Relaxed structures from a DFT study of Re on Si's site in Si3N4 (P63/m)

They can include metastable forms and reference structures, such as a clean host or a free molecule. Learned potentials proposed many of the starting structures, and made any amorphous part.

A periodic cell (N96ReSi71, charge +2, atomic moments summing to 0.9 μB), relaxed in r2SCAN:
168
Lattice="0 13.1731 0 11.4083 6.5866 0 -3.8028 6.5866 -11.6244" pbc="T T T"
N -2.42 8.506 -10.899
N 1.012 10.997 -10.9
N 3.802 10.981 -10.897
Si 5.401 11.632 -10.898
Si -2.132 11.724 -10.901
Si 2.419 12.012 -10.901
N -2.38 13.412 -10.904
N 5.234 13.382 -10.898
N 1.352 15.132 -10.904
Si -0.223 15.854 -10.906
Re 7.264 15.853 -10.897
N 4.891 17.482 -10.895
N -2.784 17.591 -10.899
N 0.005 17.567 -10.899
N 7.606 17.682 -10.896
Si 1.592 18.244 -10.895
Si -1.378 18.599 -10.898
Si 6.149 18.686 -10.893
N 1.405 19.965 -10.892
N 5.176 21.741 -10.891
Si 3.589 22.438 -10.889
N -1.379 11.2 -9.45
N 2.401 12.963 -9.45
Si 2.173 14.679 -9.451
N -1.025 15.362 -9.453
N -1.413 6.372 -9.437
Si -1.563 8.078 -9.39
N -0.004 8.782 -9.447
N 2.779 8.763 -9.442
Si 0.215 10.498 -9.444
N 6.229 11.201 -9.439
Si 5.074 14.262 -9.409
Si -2.424 14.351 -9.444
N 3.77 15.358 -9.449
Si 4 17.068 -9.428
N 2.442 17.801 -9.449
N 6.155 19.57 -9.432
Si 1.388 20.91 -9.441
Si 6.005 21.307 -9.433
N 7.599 21.962 -9.445
Si 7.819 23.678 -9.443
N 6.514 15.321 -9.289
Si -1.382 5.418 -7.979
N -2.435 8.549 -7.971
Si 3.583 9.255 -7.986
N 1.011 10.996 -7.995
N 3.794 10.968 -7.994
Si 5.389 11.622 -7.978
Si -2.208 11.666 -7.993
Si 2.417 12.01 -7.993
N -2.401 13.381 -8.008
N 5.19 13.351 -7.965
N 1.364 15.136 -7.998
Si -0.214 15.851 -8.005
N 0.007 17.564 -7.995
N 4.825 17.56 -7.99
N 7.599 17.569 -8.011
Si 1.596 18.244 -7.989
Si 6.205 18.609 -7.982
N 1.408 19.965 -7.992
N 5.172 21.737 -7.982
N 8.623 24.166 -7.987
Si 7.416 15.868 -7.871
Si 2.208 14.681 -6.551
N -1.026 15.345 -6.564
Si 8.981 20.912 -6.551
N -1.411 6.373 -6.531
Si 1.38 7.738 -6.536
Si -1.587 8.093 -6.51
N -0.004 8.777 -6.541
N 2.78 8.756 -6.537
Si 0.205 10.494 -6.54
Si 7.814 10.491 -6.534
N -1.384 11.196 -6.548
N 6.229 11.192 -6.529
N 2.391 12.96 -6.547
Si 5.172 14.314 -6.511
N 6.577 15.339 -6.482
N 3.799 15.359 -6.544
Si 4.005 17.075 -6.532
N 2.428 17.789 -6.539
N 6.184 19.548 -6.536
Si 6.009 21.278 -6.533
N 7.602 21.948 -6.54
N 0 4.386 -5.084
Si 1.59 5.068 -5.088
Si -1.386 5.422 -5.08
N 1.406 6.79 -5.085
N 5.172 8.549 -5.084
Si 3.589 9.255 -5.087
N 1.013 10.994 -5.091
N 3.8 10.97 -5.086
N 8.623 10.987 -5.081
Si 5.391 11.643 -5.077
Si 2.419 12.009 -5.094
N 5.206 13.368 -5.067
N 1.372 15.14 -5.104
N 8.976 15.138 -5.069
Si -0.211 15.845 -5.13
N 4.815 17.577 -5.085
N 7.6 17.556 -5.085
Si 9.192 18.233 -5.092
Si 6.217 18.597 -5.082
N 9.009 19.956 -5.104
Si 7.393 15.842 -5.039
Si 2.216 14.678 -3.663
N -1.027 15.34 -3.687
Si 8.975 20.902 -3.659
N 2.421 4.615 -3.63
N 6.191 6.374 -3.632
Si 1.38 7.742 -3.636
Si 6.006 8.097 -3.635
N -0.003 8.775 -3.63
N 2.78 8.761 -3.636
N 7.601 8.771 -3.63
Si 0.209 10.491 -3.639
Si 7.81 10.487 -3.635
N 6.233 11.199 -3.624
N 2.391 12.959 -3.641
N 9.99 12.961 -3.626
Si 5.178 14.32 -3.619
Si 9.816 14.689 -3.622
N 6.578 15.34 -3.605
N 3.798 15.365 -3.63
Si 4.007 17.082 -3.634
N 10.03 17.777 -3.642
Si -0.188 2.697 -2.298
N -0.003 4.397 -2.158
Si 1.597 5.082 -2.185
Si 6.219 5.423 -2.184
N 1.405 6.797 -2.176
N 5.165 8.547 -2.185
Si 3.587 9.263 -2.189
N 1.017 10.995 -2.186
N 3.809 10.976 -2.178
N 8.629 10.972 -2.175
Si 5.398 11.654 -2.176
Si 2.421 12.004 -2.193
Si 10.009 12.021 -2.181
N 5.208 13.376 -2.166
N 1.368 15.136 -2.201
N 8.976 15.15 -2.175
Si 7.388 15.841 -2.162
N 4.813 17.582 -2.181
N 7.596 17.555 -2.175
Si 9.192 18.209 -2.192
N 8.993 19.938 -2.206
N 10.317 8.735 -0.881
Si 8.877 7.676 -0.763
Si 2.24 14.664 -0.782
Si 4.018 3.912 -0.731
N 2.425 4.615 -0.727
N 6.203 6.376 -0.729
Si 1.38 7.766 -0.739
Si 5.975 8.093 -0.732
N -0.006 8.788 -0.725
N 2.779 8.776 -0.736
N 7.572 8.772 -0.724
Si 0.213 10.505 -0.73
Si 7.804 10.481 -0.738
N 6.245 11.214 -0.715
N 2.39 12.958 -0.734
N 9.959 12.983 -0.731
Si 5.189 14.322 -0.718
Si 9.808 14.72 -0.725
N 6.581 15.348 -0.711
N 3.799 15.369 -0.724
N 10.032 17.788 -0.732

A periodic cell (N96ReSi71, charge -5), relaxed in r2SCAN:
168
Lattice="0 13.1731 0 11.4083 6.5866 0 -3.8028 6.5866 -11.6244" pbc="T T T"
Re -3.366 8.808 -10.892
N 1.053 10.996 -10.898
N 3.835 10.975 -10.897
Si -2.213 11.525 -10.896
Si 5.43 11.729 -10.895
Si 2.455 12.016 -10.903
N -2.365 13.355 -10.897
N 5.034 13.409 -10.898
N 7.78 13.513 -10.883
N 1.308 15.037 -10.912
Si -0.221 15.93 -10.906
N -2.794 17.527 -10.893
N 0.052 17.539 -10.902
N 7.636 17.542 -10.889
N 4.794 17.601 -10.899
Si 1.531 18.238 -10.898
Si 6.273 18.508 -10.891
Si -2.186 19.195 -10.892
N 1.417 19.995 -10.895
N 5.173 21.704 -10.882
Si 3.597 22.434 -10.888
Si -2.405 14.309 -9.467
Si 2.174 14.674 -9.477
Si 4.015 17.08 -9.451
Si 7.812 23.651 -9.45
N -1.424 6.483 -9.38
Si -1.705 8.279 -9.405
N -0.001 8.83 -9.391
N 2.781 8.758 -9.438
Si 0.228 10.521 -9.436
N 6.221 11.193 -9.433
N -1.296 11.312 -9.403
N 2.385 12.946 -9.436
Si 5.165 14.377 -9.438
N -1.035 15.357 -9.449
N 3.733 15.376 -9.445
N 2.449 17.832 -9.44
N 6.197 19.529 -9.448
Si 1.331 20.93 -9.45
Si 6.019 21.241 -9.443
N 7.6 21.932 -9.434
N 6.408 15.448 -9.271
Si -1.372 5.471 -8.031
Si 3.594 9.246 -7.998
N 1.046 10.99 -7.964
N 3.809 10.957 -7.985
Si -2.199 11.67 -7.986
Si 5.39 11.662 -7.994
Si 2.438 12.008 -7.99
N -2.402 13.396 -7.98
N 5.156 13.362 -7.976
N 1.349 15.127 -8.017
Si 7.405 15.844 -8.012
Si -0.225 15.869 -8.021
N 0.003 17.579 -7.969
N 4.805 17.624 -7.983
Si 1.593 18.251 -8.011
Si 6.24 18.59 -7.999
N 1.407 19.98 -7.983
N 5.178 21.709 -7.988
N 8.629 24.173 -7.995
N 7.627 17.585 -7.946
N -2.405 8.627 -7.804
Si 5.209 14.346 -6.552
Si 2.221 14.691 -6.592
N -1.022 15.366 -6.556
N 3.809 15.377 -6.564
Si 4.016 17.095 -6.552
N -1.39 6.373 -6.511
Si 1.383 7.744 -6.535
Si -1.578 8.099 -6.461
N 0.018 8.787 -6.478
N 2.798 8.751 -6.535
Si 0.217 10.501 -6.526
Si 7.826 10.514 -6.546
N -1.346 11.243 -6.518
N 6.234 11.207 -6.537
N 2.405 12.963 -6.544
N 6.599 15.359 -6.482
N 2.43 17.802 -6.541
N 6.205 19.558 -6.537
Si 8.992 20.93 -6.543
Si 6.022 21.277 -6.538
N 7.604 21.969 -6.531
N 1.388 15.137 -5.162
N 0.016 4.387 -5.084
Si 1.6 5.071 -5.088
Si -1.365 5.425 -5.076
N 1.417 6.798 -5.079
N 5.181 8.553 -5.085
Si 3.599 9.263 -5.086
N 1.03 10.998 -5.072
N 3.812 10.975 -5.105
N 8.622 11.012 -5.084
Si 5.398 11.664 -5.087
Si 2.432 12.019 -5.084
N 5.221 13.383 -5.087
Si -0.196 15.84 -5.103
Si 7.414 15.842 -5.062
N 4.829 17.596 -5.097
N 7.622 17.568 -5.061
Si 9.208 18.26 -5.078
Si 6.238 18.604 -5.093
N 9.009 19.981 -5.087
N 8.998 15.142 -5.006
N 2.412 12.962 -3.65
Si 2.228 14.688 -3.709
N -1.01 15.357 -3.68
N 3.824 15.374 -3.693
N 2.457 4.649 -3.647
N 6.201 6.384 -3.643
Si 1.385 7.75 -3.624
Si 6.018 8.11 -3.625
N 0.004 8.791 -3.607
N 2.783 8.774 -3.641
N 7.604 8.794 -3.636
Si 0.222 10.51 -3.611
Si 7.815 10.512 -3.627
N 6.225 11.21 -3.635
N 10.016 12.961 -3.617
Si 5.193 14.333 -3.633
Si 9.829 14.681 -3.581
N 6.602 15.343 -3.608
Si 4.023 17.087 -3.644
N 10.047 17.807 -3.626
Si 9.006 20.936 -3.621
N 1.399 15.21 -2.365
Si -0.199 2.666 -2.152
N 0.023 4.406 -2.207
Si 1.605 5.077 -2.18
Si 6.242 5.425 -2.192
N 1.406 6.805 -2.189
N 5.15 8.542 -2.192
Si 3.577 9.285 -2.169
N 1.027 10.997 -2.164
N 3.804 10.993 -2.212
N 8.606 11.033 -2.192
Si 5.394 11.667 -2.162
Si 10.045 11.997 -2.161
N 5.21 13.393 -2.183
Si 7.399 15.834 -2.152
N 7.614 17.547 -2.184
N 4.85 17.581 -2.207
Si 9.194 18.254 -2.173
N 8.95 19.953 -2.196
Si 2.429 12.059 -2.131
N 8.983 15.122 -2.14
N 10.214 8.857 -0.89
N 2.509 4.725 -0.763
N 2.376 13.069 -0.782
Si 2.097 14.865 -0.762
N 3.802 15.417 -0.779
Si 4.032 3.934 -0.736
N 6.187 6.362 -0.747
Si 1.398 7.72 -0.704
Si 8.965 7.791 -0.733
Si 5.974 8.089 -0.723
N -0.005 8.758 -0.718
N 2.769 8.77 -0.74
N 7.533 8.79 -0.742
Si 0.207 10.477 -0.71
Si 7.817 10.494 -0.724
N 6.251 11.246 -0.734
N 10.002 12.938 -0.71
Si 5.135 14.345 -0.716
Si 9.822 14.651 -0.695
N 6.583 15.347 -0.713
N 10.026 17.785 -0.733

A periodic cell (N96ReSi71, charge -4, atomic moments summing to 0.8 μB), relaxed in r2SCAN:
168
Lattice="0 13.1731 0 11.4083 6.5866 0 -3.8028 6.5866 -11.6244" pbc="T T T"
Re -3.362 8.646 -10.905
N 1.046 10.993 -10.903
N 3.825 10.974 -10.9
Si -2.218 11.628 -10.897
Si 5.417 11.698 -10.897
Si 2.442 12.014 -10.909
N -2.346 13.396 -10.899
N 5.126 13.397 -10.9
N 1.305 15.155 -10.916
Si -0.27 15.973 -10.908
N -2.751 17.463 -10.896
N 7.678 17.534 -10.884
N 4.804 17.599 -10.897
N -0.091 17.664 -10.9
Si 1.504 18.26 -10.897
Si 6.306 18.489 -10.886
Si -1.725 18.92 -10.886
N 1.418 19.999 -10.896
N 5.178 21.705 -10.88
Si 3.598 22.428 -10.888
N -3.246 6.857 -10.809
N 2.375 12.963 -9.46
Si -2.407 14.329 -9.453
Si 2.172 14.696 -9.486
N 3.744 15.37 -9.457
Si 4.008 17.078 -9.459
N 2.409 17.797 -9.457
Si -1.677 8.216 -9.368
N 0.006 8.825 -9.385
N 2.785 8.755 -9.44
Si 0.225 10.514 -9.443
N 6.232 11.195 -9.441
N -1.321 11.27 -9.431
Si 5.174 14.363 -9.432
N -1.033 15.381 -9.445
N 6.211 19.523 -9.448
Si 1.34 20.928 -9.439
Si 6.022 21.235 -9.441
N 7.6 21.937 -9.424
Si 7.824 23.658 -9.449
N -1.267 6.459 -9.331
N 6.454 15.391 -9.283
Si -1.341 5.458 -7.978
Si 3.599 9.245 -8
N 1.041 10.997 -7.979
N 3.81 10.958 -8.002
Si -2.204 11.651 -7.995
Si 5.396 11.655 -7.996
Si 2.438 12.013 -8.01
N -2.383 13.385 -7.991
N 5.154 13.353 -7.974
N 1.355 15.121 -8.021
Si 7.411 15.823 -8.004
Si -0.214 15.856 -8.005
N 0.019 17.558 -7.951
N 4.798 17.616 -7.994
Si 1.602 18.243 -7.999
Si 6.241 18.58 -8.001
N 1.44 19.97 -7.979
N 5.181 21.706 -7.989
N 8.641 24.185 -7.99
N 7.624 17.565 -7.948
N -2.402 8.59 -7.799
N 2.41 12.958 -6.561
Si 2.229 14.684 -6.598
N -1.018 15.352 -6.553
N 3.816 15.368 -6.567
Si 4.023 17.085 -6.551
N -1.373 6.366 -6.481
Si 1.397 7.735 -6.532
N 0.028 8.778 -6.482
N 2.803 8.751 -6.538
Si 0.222 10.493 -6.537
Si 7.834 10.508 -6.543
N -1.347 11.225 -6.53
N 6.241 11.198 -6.541
Si 5.213 14.335 -6.549
N 6.602 15.35 -6.481
N 2.438 17.79 -6.537
N 6.212 19.548 -6.541
Si 8.996 20.916 -6.544
Si 6.028 21.268 -6.541
N 7.614 21.96 -6.535
Si -1.566 8.091 -6.444
N 1.394 15.131 -5.171
N 0.022 4.375 -5.075
Si 1.607 5.058 -5.082
Si -1.358 5.414 -5.052
N 1.427 6.786 -5.078
N 5.189 8.545 -5.089
Si 3.608 9.255 -5.093
N 1.034 10.991 -5.083
N 3.82 10.967 -5.114
N 8.629 11.001 -5.076
Si 5.407 11.655 -5.09
Si 2.438 12.008 -5.109
N 5.231 13.374 -5.087
Si -0.192 15.829 -5.103
Si 7.418 15.836 -5.06
N 4.834 17.589 -5.097
N 7.626 17.56 -5.062
Si 9.213 18.246 -5.083
Si 6.243 18.596 -5.093
N 9.013 19.968 -5.091
N 9.004 15.136 -4.998
N 2.427 12.955 -3.681
Si 2.241 14.681 -3.728
N -1.009 15.345 -3.681
N 3.835 15.367 -3.693
N 2.458 4.633 -3.637
N 6.205 6.377 -3.643
Si 1.392 7.738 -3.626
Si 6.024 8.101 -3.631
N 0.013 8.782 -3.606
N 2.789 8.763 -3.649
N 7.609 8.784 -3.635
Si 0.228 10.503 -3.62
Si 7.82 10.501 -3.622
N 6.233 11.2 -3.635
N 10.021 12.953 -3.599
Si 5.207 14.326 -3.636
Si 9.834 14.674 -3.573
N 6.608 15.345 -3.606
Si 4.03 17.082 -3.642
N 10.051 17.798 -3.628
Si 9.006 20.923 -3.629
N 1.404 15.181 -2.377
Si -0.191 2.646 -2.167
N 0.02 4.387 -2.204
Si 1.601 5.059 -2.173
Si 6.242 5.431 -2.185
N 1.426 6.795 -2.182
N 5.158 8.538 -2.198
Si 3.588 9.273 -2.19
N 1.037 11.003 -2.176
N 3.818 10.975 -2.227
N 8.6 11.025 -2.176
Si 5.4 11.66 -2.172
Si 2.453 12.045 -2.183
N 5.238 13.385 -2.185
Si 7.404 15.835 -2.151
N 4.846 17.586 -2.199
N 7.617 17.551 -2.172
Si 9.202 18.25 -2.175
N 8.952 19.949 -2.198
Si 10.045 11.987 -2.147
N 8.985 15.12 -2.135
N 10.269 8.801 -0.875
N 2.497 13.039 -0.827
Si 2.117 14.799 -0.804
N 3.804 15.408 -0.788
Si 4.027 3.925 -0.736
N 2.483 4.684 -0.739
N 6.177 6.38 -0.736
Si 1.398 7.741 -0.721
Si 8.976 7.781 -0.738
Si 5.974 8.112 -0.723
N -0.006 8.761 -0.73
N 2.771 8.793 -0.749
N 7.547 8.787 -0.732
Si 0.22 10.48 -0.717
Si 7.807 10.496 -0.711
N 6.209 11.211 -0.715
N 10.016 12.931 -0.7
Si 5.144 14.344 -0.726
Si 9.825 14.644 -0.692
N 6.586 15.347 -0.712
N 10.045 17.796 -0.729

A periodic cell (N48ReSi35, charge +3), relaxed in HSE06:
84
Lattice="3.8028 -6.5866 5.8122 -7.6055 0 5.8122 -3.8028 -6.5866 -5.8122" pbc="T T T"
N -2.76 -8.794 -2.175
N -6.198 -6.396 -2.156
N -2.437 -4.615 -2.16
Si -3.988 -3.878 -2.058
N -1.065 -11.013 -0.829
Si -3.591 -9.276 -0.738
N -5.148 -8.546 -0.712
N -9.026 -6.788 -0.725
N -1.428 -6.784 -0.725
Si -6.218 -5.445 -0.701
Si -1.584 -5.046 -0.694
N -4.832 -4.405 -0.683
N -1.369 -1.975 -0.733
Re -0.306 -10.502 0.727
N -2.685 -8.883 0.73
N -7.595 -8.774 0.734
N 0.043 -8.727 0.719
Si -6.005 -8.105 0.728
Si -8.979 -7.749 0.724
Si -1.448 -7.668 0.731
N -6.2 -6.385 0.737
N -2.429 -4.608 0.741
N -3.791 -2.193 0.719
Si -2.191 -1.55 0.73
Si -4.012 -3.904 0.764
Si -2.555 -12.104 2.209
N -3.83 -10.981 2.184
Si -3.594 -9.271 2.193
N -5.155 -8.545 2.176
N -9.037 -6.788 2.179
N -1.419 -6.785 2.184
Si -6.208 -5.436 2.18
Si 1.375 -5.414 2.167
Si -1.592 -5.043 2.19
N -7.6 -4.387 2.169
N -4.832 -4.397 2.191
N 0.002 -4.389 2.186
Si -7.365 -2.672 2.18
Si 0.223 -2.676 2.174
N -1.359 -1.969 2.187
N -1.069 -11.018 2.282
Si -9.139 -5.087 2.268
Si -7.791 -10.451 3.51
N -6.248 -11.205 3.614
N -2.762 -8.787 3.631
N 0.005 -8.777 3.596
Si -5.992 -8.083 3.624
Si 1.612 -8.119 3.628
Si -9 -7.739 3.634
Si -1.384 -7.736 3.636
N -6.201 -6.375 3.633
N 1.414 -6.395 3.608
N -2.436 -4.612 3.631
Si -4.018 -3.902 3.631
N -6.58 -2.168 3.629
N -3.792 -2.191 3.641
Si -2.195 -1.544 3.643
Si -5.175 -1.163 3.626
N -7.596 -8.762 3.654
Si -5.342 -11.679 4.996
N -3.799 -10.976 5.09
Si -3.567 -9.261 5.088
N -5.165 -8.567 5.078
N -1.38 -6.791 5.082
Si 1.251 -5.515 5.059
Si -6.223 -5.409 5.068
Si -1.623 -5.071 5.077
N -7.607 -4.384 5.08
N -4.832 -4.394 5.069
N -0.022 -4.397 5.09
Si -7.381 -2.668 5.084
N -6.248 -11.207 6.539
N -2.776 -8.755 6.536
Si -5.885 -8.024 6.53
Si -1.367 -7.744 6.536
N -6.184 -6.355 6.527
N 1.44 -6.383 6.539
N -2.447 -4.62 6.524
Si -4.022 -3.897 6.5
N -6.578 -2.172 6.537
N -5.17 -8.576 7.981
N -1.378 -6.79 7.987
Si -1.62 -5.08 7.959
N -4.831 -4.397 7.951

A periodic cell (N48ReSi35, charge +2, net moment 1 μB), relaxed in HSE06:
84
Lattice="3.8028 -6.5866 5.8122 -7.6055 0 5.8122 -3.8028 -6.5866 -5.8122" pbc="T T T"
N -2.761 -8.787 -2.175
N -6.204 -6.401 -2.153
N -2.43 -4.609 -2.167
Si -3.99 -3.887 -2.066
N -1.075 -11.014 -0.864
Si -3.587 -9.277 -0.736
N -5.148 -8.547 -0.713
N -9.012 -6.798 -0.731
N -1.438 -6.777 -0.73
Si -6.222 -5.443 -0.703
Si -1.584 -5.043 -0.708
N -4.827 -4.411 -0.677
N -1.367 -1.969 -0.733
Re -0.335 -10.495 0.728
N -2.692 -8.872 0.73
N -7.592 -8.778 0.729
N 0.013 -8.685 0.723
Si -6.004 -8.105 0.729
Si -8.977 -7.746 0.724
Si -1.437 -7.665 0.73
N -6.198 -6.385 0.739
N -2.422 -4.601 0.738
N -3.79 -2.191 0.722
Si -2.192 -1.537 0.729
Si -4.009 -3.904 0.762
Si -2.522 -12.083 2.213
Si -5.415 -11.668 2.157
N -3.825 -10.984 2.18
Si -3.59 -9.275 2.191
N -5.153 -8.546 2.176
N -9.021 -6.795 2.182
N -1.435 -6.777 2.189
Si -6.216 -5.433 2.182
Si 1.38 -5.418 2.164
Si -9.163 -5.085 2.228
Si -1.59 -5.041 2.19
N -7.603 -4.39 2.175
N -4.827 -4.404 2.191
N 0.005 -4.387 2.185
Si -7.375 -2.675 2.18
Si 0.224 -2.673 2.175
N -1.358 -1.966 2.185
N -1.077 -11.02 2.316
Si -7.788 -10.463 3.519
N -6.24 -11.21 3.618
N -7.592 -8.767 3.647
N -2.766 -8.786 3.632
N 0.003 -8.778 3.61
Si -5.991 -8.088 3.627
Si 1.607 -8.118 3.626
Si -8.991 -7.739 3.634
Si -1.386 -7.737 3.636
N -6.198 -6.376 3.634
N 1.401 -6.397 3.604
N -2.43 -4.606 3.635
Si -4.014 -3.906 3.63
N -6.579 -2.172 3.628
N -3.79 -2.196 3.634
Si -2.197 -1.541 3.643
Si -5.171 -1.164 3.626
Si -5.362 -11.679 5.034
N -3.801 -10.98 5.087
Si -3.575 -9.265 5.089
N -5.165 -8.56 5.08
N -1.391 -6.792 5.084
Si 1.283 -5.493 5.054
Si -6.221 -5.412 5.071
Si -1.615 -5.071 5.081
N -7.603 -4.383 5.083
N -4.827 -4.397 5.068
N -0.019 -4.398 5.088
Si -7.382 -2.667 5.083
N -6.229 -11.248 6.537
N -2.776 -8.762 6.537
Si -5.924 -8.045 6.531
Si -1.372 -7.746 6.536
N -6.178 -6.357 6.526
N 1.445 -6.375 6.538
N -2.441 -4.623 6.529
Si -4.016 -3.901 6.501
N -6.578 -2.171 6.537
N -4.826 -4.399 7.946
N -5.17 -8.566 7.983
N -1.384 -6.794 7.986

A periodic cell (N48ReSi35, charge +1, net moment 2 μB), relaxed in HSE06:
84
Lattice="3.8028 -6.5866 5.8122 -7.6055 0 5.8122 -3.8028 -6.5866 -5.8122" pbc="T T T"
N -2.761 -8.779 -2.179
N -2.415 -4.591 -2.167
N -6.237 -6.416 -2.142
Si -4.005 -3.931 -2.09
N -1.069 -11.08 -0.902
Si -3.568 -9.296 -0.739
N -5.13 -8.55 -0.708
N -9.019 -6.79 -0.728
N -1.452 -6.765 -0.739
Si -6.236 -5.447 -0.704
Si -1.582 -5.032 -0.718
N -4.826 -4.433 -0.672
N -1.372 -1.969 -0.734
Re -0.401 -10.383 0.728
N -2.637 -8.907 0.728
N -7.59 -8.776 0.725
N 0.039 -8.59 0.722
Si -5.997 -8.108 0.73
Si -8.976 -7.736 0.724
Si -1.418 -7.638 0.728
N -6.203 -6.39 0.743
N -2.417 -4.595 0.737
N -3.795 -2.199 0.725
Si -2.2 -1.533 0.728
Si -4.012 -3.913 0.757
Si -2.491 -12.082 2.217
Si -5.408 -11.668 2.163
N -3.82 -10.997 2.174
Si -3.571 -9.298 2.193
N -5.134 -8.546 2.172
N -9.019 -6.787 2.18
N -1.459 -6.769 2.196
Si -6.227 -5.434 2.184
Si 1.385 -5.416 2.168
Si -9.197 -5.063 2.194
Si -1.589 -5.034 2.192
N -7.608 -4.391 2.18
N -4.825 -4.414 2.192
N 0.007 -4.383 2.184
Si -7.375 -2.68 2.183
Si 0.224 -2.668 2.175
N -1.361 -1.966 2.186
N -1.067 -11.096 2.351
Si -7.796 -10.497 3.545
N -6.224 -11.199 3.614
N -7.591 -8.78 3.642
N -2.766 -8.79 3.634
N -0.008 -8.803 3.612
Si -5.99 -8.099 3.625
Si 1.59 -8.13 3.621
Si -8.983 -7.736 3.627
Si -1.383 -7.747 3.636
N -6.2 -6.381 3.635
N 1.361 -6.414 3.592
N -2.426 -4.598 3.638
Si -4.013 -3.904 3.628
N -6.573 -2.174 3.631
N -3.79 -2.198 3.636
Si -2.196 -1.542 3.649
Si -5.17 -1.155 3.633
Si 1.314 -5.491 5.048
Si -5.397 -11.657 5.068
N -3.808 -10.983 5.089
Si -3.574 -9.274 5.089
N -5.151 -8.544 5.077
N -1.407 -6.8 5.084
Si -6.214 -5.408 5.069
Si -1.61 -5.076 5.083
N -7.596 -4.378 5.087
N -4.82 -4.394 5.066
N -0.017 -4.41 5.085
Si -7.383 -2.662 5.083
N -6.248 -11.206 6.536
N -2.774 -8.77 6.539
Si -5.91 -8.028 6.53
Si -1.374 -7.75 6.538
N 1.415 -6.387 6.536
N -6.153 -6.336 6.523
N -2.437 -4.623 6.53
Si -4.012 -3.902 6.506
N -6.577 -2.168 6.537
N -4.822 -4.401 7.944
N -5.158 -8.551 7.985
N -1.399 -6.799 7.986

A periodic cell (N48ReSi35, net moment 1 μB), relaxed in HSE06:
84
Lattice="3.8028 -6.5866 5.8122 -7.6055 0 5.8122 -3.8028 -6.5866 -5.8122" pbc="T T T"
N -2.765 -8.771 -2.18
N -2.398 -4.58 -2.165
N -6.247 -6.42 -2.145
Si -3.994 -3.936 -2.083
N -1.078 -11.075 -0.959
Si -3.563 -9.301 -0.738
N -5.128 -8.549 -0.709
N -9.014 -6.792 -0.733
N -1.465 -6.76 -0.742
Si -6.237 -5.445 -0.711
Si -1.576 -5.032 -0.724
N -4.817 -4.44 -0.659
N -1.369 -1.969 -0.734
Re -0.51 -10.378 0.728
N -2.635 -8.913 0.727
N -7.587 -8.775 0.717
N 0.022 -8.568 0.726
Si -5.994 -8.107 0.729
Si -8.975 -7.729 0.724
Si -1.405 -7.641 0.728
N -6.203 -6.39 0.743
N -2.407 -4.589 0.739
N -3.795 -2.201 0.731
Si -2.2 -1.53 0.728
Si -4.008 -3.917 0.761
Si -2.464 -12.06 2.209
Si -5.4 -11.669 2.167
N -3.818 -10.999 2.167
Si -3.566 -9.304 2.19
N -5.129 -8.544 2.169
N -9.012 -6.787 2.183
N -1.479 -6.765 2.202
Si -6.234 -5.433 2.185
Si 1.395 -5.421 2.171
Si -9.22 -5.053 2.163
Si -1.584 -5.036 2.194
N -7.61 -4.393 2.184
N -4.821 -4.421 2.195
N 0.013 -4.385 2.185
Si -7.383 -2.684 2.183
Si 0.227 -2.669 2.176
N -1.361 -1.969 2.186
N -1.072 -11.096 2.407
Si -7.784 -10.501 3.54
N -6.209 -11.196 3.61
N -7.586 -8.778 3.626
N -2.771 -8.788 3.636
N -0.008 -8.803 3.632
Si -5.988 -8.102 3.626
Si 1.586 -8.127 3.621
Si -1.384 -7.75 3.635
Si -8.978 -7.735 3.627
N -6.195 -6.381 3.636
N 1.35 -6.416 3.594
N -2.422 -4.594 3.64
Si -4.01 -3.906 3.627
N -6.571 -2.177 3.63
N -3.789 -2.202 3.631
Si -2.196 -1.537 3.648
Si -5.167 -1.154 3.634
Si -5.418 -11.649 5.097
N -3.808 -10.986 5.086
Si -3.58 -9.279 5.089
N -5.15 -8.542 5.077
N -1.416 -6.803 5.086
Si 1.339 -5.467 5.052
Si -6.208 -5.414 5.075
Si -1.605 -5.078 5.085
N -7.587 -4.38 5.093
N -4.814 -4.396 5.063
N -0.02 -4.412 5.084
Si -7.381 -2.663 5.083
N -6.256 -11.218 6.535
N -2.775 -8.775 6.54
Si -5.941 -8.051 6.532
Si -1.377 -7.754 6.538
N 1.421 -6.389 6.535
N -6.139 -6.34 6.525
N -2.433 -4.624 6.53
Si -4.006 -3.902 6.502
N -6.576 -2.167 6.537
N -4.814 -4.4 7.932
N -5.157 -8.546 7.988
N -1.405 -6.803 7.984
